Relaxed structures: ScNbCo4

One point defect at a time was put into ScNbCo4: Sc vacancy; Nb-on-Sc antisite; O interstitial. The perfect cell has 24 atoms. Its lattice was held, and the atoms relaxed.

ScNbCo4 (F-43m), relaxed in vdW-DF3-opt2 (Quantum ESPRESSO):
{"group": "F-43m", "cell": {"a": 6.711}, "sites": [["Co", "16e", 0.1257, 0.1257, 0.6257], ["Nb", "4c", 0.25, 0.25, 0.25], ["Sc", "4a", 0, 0, 0]]}

ScNbCo4 (F-43m), relaxed in SG4 (VASP):
{"group": "F-43m", "cell": {"a": 6.69}, "sites": [["Co", "16e", 0.1257, 0.1257, 0.6257], ["Nb", "4c", 0.25, 0.25, 0.25], ["Sc", "4a", 0, 0, 0]]}

A neutral Sc vacancy in ScNbCo4 (F-43m), 24-atom cell, relaxed in r2SCAN (our DFT code):
{"group": "P-43m", "cell": {"a": 6.717}, "sites": [["Co", "4e", 0.3763, 0.3763, 0.6237], ["Co", "12i", 0.126, 0.126, 0.6271], ["Nb", "4e", 0.2229, 0.2229, 0.2229], ["Sc", "3c", 0, 0.5, 0.5]]}

A neutral Sc vacancy in ScNbCo4 (F-43m), 24-atom cell, relaxed in PBEsol (our DFT code):
{"group": "P-43m", "cell": {"a": 6.686}, "sites": [["Co", "4e", 0.376, 0.376, 0.624], ["Co", "12i", 0.1259, 0.1259, 0.6269], ["Nb", "4e", 0.2243, 0.2243, 0.2243], ["Sc", "3c", 0, 0.5, 0.5]]}

A neutral Nb-on-Sc antisite in ScNbCo4 (F-43m), 24-atom cell, spin-polarized, relaxed in r2SCAN (our DFT code) (doubtful: the cells may be in different spin or electronic states, so their differences needn't come from the stated change):
{"group": "P-43m", "cell": {"a": 6.717}, "sites": [["Co", "4e", 0.3752, 0.3752, 0.6248], ["Co", "12i", 0.1255, 0.1255, 0.6245], ["Nb", "1a", 0, 0, 0], ["Nb", "4e", 0.2428, 0.2428, 0.2428], ["Sc", "3c", 0, 0.5, 0.5]]}

A neutral Nb-on-Sc antisite in ScNbCo4 (F-43m), 24-atom cell, spin-polarized, relaxed in PBEsol (our DFT code):
{"group": "P-43m", "cell": {"a": 6.686}, "sites": [["Co", "4e", 0.3745, 0.3745, 0.6255], ["Co", "12i", 0.1242, 0.1242, 0.6283], ["Nb", "1a", 0, 0, 0], ["Nb", "4e", 0.2481, 0.2481, 0.2481], ["Sc", "3c", 0, 0.5, 0.5]]}

A neutral O interstitial in ScNbCo4 (F-43m), 24-atom cell, relaxed in r2SCAN (our DFT code):
25
Lattice="-6.7175 0 0 0 0 6.7175 0 6.7175 0" pbc="T T T"
Sc -3.393 3.527 0.029
Sc -6.549 6.683 0.029
Co -4.122 0.939 0.843
Co -5.82 2.554 0.843
Co -0.805 4.256 0.843
Co -2.42 5.954 0.843
Nb -1.613 1.746 1.253
Nb -4.971 5.106 1.827
Co -5.729 0.849 2.531
Co -4.212 2.645 2.53
Co -2.51 4.347 2.531
Co -0.713 5.864 2.53
O -1.612 1.746 3.249
Sc -3.142 0.216 3.323
Sc -0.082 3.277 3.323
Co -4.191 4.325 4.202
Co -5.751 5.885 4.202
Co -0.596 0.73 4.364
Co -2.629 2.763 4.364
Nb -4.971 1.746 5.059
Nb -1.612 5.105 5.059
Co -2.47 0.889 5.846
Co -0.755 2.604 5.847
Co -5.821 4.255 5.89
Co -4.121 5.955 5.889

A neutral O interstitial in ScNbCo4 (F-43m), 24-atom cell, relaxed in PBEsol (our DFT code):
25
Lattice="-6.6861 0 0 0 0 6.6861 0 6.6861 0" pbc="T T T"
Sc -3.375 3.508 0.027
Sc -6.521 6.655 0.027
Co -4.106 0.928 0.841
Co -5.79 2.549 0.841
Co -0.794 4.239 0.841
Co -2.415 5.923 0.841
Nb -1.605 1.738 1.255
Nb -4.948 5.081 1.813
Co -5.714 0.853 2.517
Co -4.181 2.624 2.517
Co -2.49 4.315 2.517
Co -0.719 5.848 2.517
O -1.605 1.738 3.235
Sc -3.133 0.21 3.311
Sc -0.077 3.266 3.31
Co -4.168 4.302 4.177
Co -5.727 5.861 4.177
Co -0.596 0.73 4.351
Co -2.613 2.747 4.351
Nb -4.948 1.739 5.036
Nb -1.604 5.081 5.036
Co -2.462 0.881 5.817
Co -0.748 2.595 5.817
Co -5.79 4.239 5.859
Co -4.105 5.924 5.859

A neutral O interstitial in ScNbCo4 (F-43m), 24-atom cell, relaxed in SG4 (VASP):
25
Lattice="-6.6898 0 0 0 0 6.6898 0 6.6898 0" pbc="T T T"
Sc -3.375 3.509 0.027
Sc -6.525 6.659 0.027
Co -4.107 0.929 0.841
Co -5.793 2.55 0.84
Co -0.794 4.241 0.84
Co -2.416 5.927 0.841
Nb -1.607 1.738 1.261
Nb -4.951 5.084 1.813
Co -5.718 0.854 2.518
Co -4.183 2.626 2.518
Co -2.491 4.317 2.518
Co -0.719 5.852 2.518
O -1.606 1.739 3.236
Sc -3.139 0.206 3.313
Sc -0.074 3.271 3.312
Co -4.171 4.305 4.179
Co -5.73 5.864 4.179
Co -0.596 0.73 4.354
Co -2.615 2.749 4.354
Nb -4.951 1.74 5.039
Nb -1.605 5.084 5.039
Co -2.463 0.882 5.821
Co -0.748 2.597 5.821
Co -5.794 4.24 5.861
Co -4.107 5.928 5.862
